Relaxed structures: Sr6In12PbAs11

A second Pb atom was put on As sites at different distances from the first, in Pb-doped SrIn2As2. All runs used one cell of 30 atoms, in which the atoms and the lattice relaxed.

Sr6In12PbAs11 (P31m), spin-polarized, relaxed in r2SCAN (VASP):
{"group": "P31m", "cell": {"a": 7.452, "c": 18.15}, "sites": [["As", "1a", 0, 0, 0.8884], ["As", "2b", "1/3", "2/3", 0.6085], ["As", "2b", "1/3", "2/3", 0.8935], ["As", "3c", 0, 0.3316, 0.3898], ["As", "3c", 0, 0.3339, 0.1091], ["In", "1a", 0, 0, 0.1724], ["In", "1a", 0, 0, 0.3265], ["In", "2b", "1/3", "2/3", 0.1724], ["In", "2b", "1/3", "2/3", 0.3268], ["In", "3c", 0, 0.3382, 0.8274], ["In", "3c", 0, 0.3538, 0.6729], ["Pb", "1a", 0, 0, 0.615], ["Sr", "3c", 0, 0.6578, 0.4996], ["Sr", "3c", 0, 0.6682, 0.9996]]}

Sr6In12PbAs11 (P31m), spin-polarized, relaxed in PBEsol (VASP):
{"group": "P31m", "cell": {"a": 7.429, "c": 17.911}, "sites": [["As", "1a", 0, 0, 0.1107], ["As", "2b", "1/3", "2/3", 0.1061], ["As", "2b", "1/3", "2/3", 0.3923], ["As", "3c", 0, 0.3308, 0.6095], ["As", "3c", 0, 0.3343, 0.8915], ["In", "1a", 0, 0, 0.6733], ["In", "1a", 0, 0, 0.8286], ["In", "2b", "1/3", "2/3", 0.6723], ["In", "2b", "1/3", "2/3", 0.828], ["In", "3c", 0, 0.3373, 0.1719], ["In", "3c", 0, 0.3542, 0.3276], ["Pb", "1a", 0, 0, 0.3857], ["Sr", "3c", 0, 0.6569, 0.5008], ["Sr", "3c", 0, 0.668, 0.0002]]}

Sr3In6PbAs5 (P31m), close pair, spin-polarized, relaxed in r2SCAN (VASP):
{"group": "P31m", "cell": {"a": 7.43, "c": 18.602}, "sites": [["As", "1a", 0, 0, 0.0984], ["As", "1a", 0, 0, 0.3904], ["As", "2b", "1/3", "2/3", 0.1051], ["As", "3c", 0, 0.6658, 0.6161], ["As", "3c", 0, 0.6668, 0.8905], ["In", "1a", 0, 0, 0.6791], ["In", "1a", 0, 0, 0.8294], ["In", "2b", "1/3", "2/3", 0.6786], ["In", "2b", "1/3", "2/3", 0.8289], ["In", "3c", 0, 0.6735, 0.1664], ["In", "3c", 0, 0.6861, 0.3169], ["Pb", "2b", "1/3", "2/3", 0.3908], ["Sr", "3c", 0, 0.3242, 0.5105], ["Sr", "3c", 0, 0.3357, 0.9984]]}

Sr3In6PbAs5 (P31m), close pair, spin-polarized, relaxed in PBEsol (VASP):
{"group": "P31m", "cell": {"a": 7.396, "c": 18.405}, "sites": [["As", "1a", 0, 0, 0.0975], ["As", "1a", 0, 0, 0.3914], ["As", "2b", "1/3", "2/3", 0.1044], ["As", "3c", 0, 0.333, 0.8911], ["As", "3c", 0, 0.3346, 0.6158], ["In", "1a", 0, 0, 0.6786], ["In", "1a", 0, 0, 0.8297], ["In", "2b", "1/3", "2/3", 0.6784], ["In", "2b", "1/3", "2/3", 0.8295], ["In", "3c", 0, 0.313, 0.3166], ["In", "3c", 0, 0.3267, 0.1653], ["Pb", "2b", "1/3", "2/3", 0.3917], ["Sr", "3c", 0, 0.6643, 0.9978], ["Sr", "3c", 0, 0.6765, 0.5115]]}

Sr3In6PbAs5 (P-62m), middle pair, relaxed in r2SCAN (VASP):
{"group": "P-62m", "cell": {"a": 7.512, "c": 18.21}, "sites": [["As", "4h", "1/3", "2/3", 0.1429], ["As", "6i", 0, 0.3321, 0.3605], ["In", "2e", 0, 0, 0.423], ["In", "4h", "1/3", "2/3", 0.4229], ["In", "6i", 0, 0.3535, 0.0779], ["Pb", "2e", 0, 0, 0.1365], ["Sr", "6i", 0, 0.6576, 0.2516]]}

Sr3In6PbAs5 (P-62m), middle pair, relaxed in PBEsol (VASP):
{"group": "P-62m", "cell": {"a": 7.457, "c": 18.035}, "sites": [["As", "4h", "1/3", "2/3", 0.3561], ["As", "6i", 0, 0.6681, 0.1402], ["In", "2e", 0, 0, 0.0772], ["In", "4h", "1/3", "2/3", 0.0774], ["In", "6i", 0, 0.6457, 0.4222], ["Pb", "2e", 0, 0, 0.3624], ["Sr", "6i", 0, 0.3426, 0.2481]]}

Sr3In6PbAs5 (P3), far pair, relaxed in r2SCAN (VASP):
{"group": "P3", "cell": {"a": 7.514, "c": 18.176}, "sites": [["As", "1a", 0, 0, 0.3886], ["As", "1b", "1/3", "2/3", 0.1058], ["As", "1b", "1/3", "2/3", 0.3941], ["As", "1c", "2/3", "1/3", 0.1114], ["As", "3d", 0.0006, 0.6691, 0.8899], ["As", "3d", 0.3358, 0.3339, 0.6101], ["In", "1a", 0, 0, 0.6727], ["In", "1a", 0, 0, 0.8269], ["In", "1b", "1/3", "2/3", 0.6727], ["In", "1b", "1/3", "2/3", 0.8273], ["In", "1c", "2/3", "1/3", 0.673], ["In", "1c", "2/3", "1/3", 0.8273], ["In", "3d", 0.0045, 0.6503, 0.1727], ["In", "3d", 0.0207, 0.6829, 0.3273], ["Pb", "1a", 0, 0, 0.1129], ["Pb", "1c", "2/3", "1/3", 0.3872], ["Sr", "3d", 0.0095, 0.3319, 0.5013], ["Sr", "3d", 0.3442, 0.0014, 0.9986]]}

Sr3In6PbAs5 (P3), far pair, relaxed in PBEsol (VASP):
{"group": "P3", "cell": {"a": 7.463, "c": 17.979}, "sites": [["As", "1a", 0, 0, 0.8895], ["As", "1b", "1/3", "2/3", 0.6048], ["As", "1b", "1/3", "2/3", 0.8953], ["As", "1c", "2/3", "1/3", 0.6106], ["As", "3d", 0.0009, 0.6699, 0.3907], ["As", "3d", 0.3366, 0.3343, 0.1093], ["In", "1a", 0, 0, 0.172], ["In", "1a", 0, 0, 0.3269], ["In", "1b", "1/3", "2/3", 0.1724], ["In", "1b", "1/3", "2/3", 0.3276], ["In", "1c", "2/3", "1/3", 0.1731], ["In", "1c", "2/3", "1/3", 0.328], ["In", "3d", 0.0047, 0.6498, 0.6726], ["In", "3d", 0.0217, 0.6837, 0.8274], ["Pb", "1a", 0, 0, 0.6119], ["Pb", "1c", "2/3", "1/3", 0.8879], ["Sr", "3d", 0.0096, 0.3317, 0.0015], ["Sr", "3d", 0.3447, 0.0017, 0.4985]]}
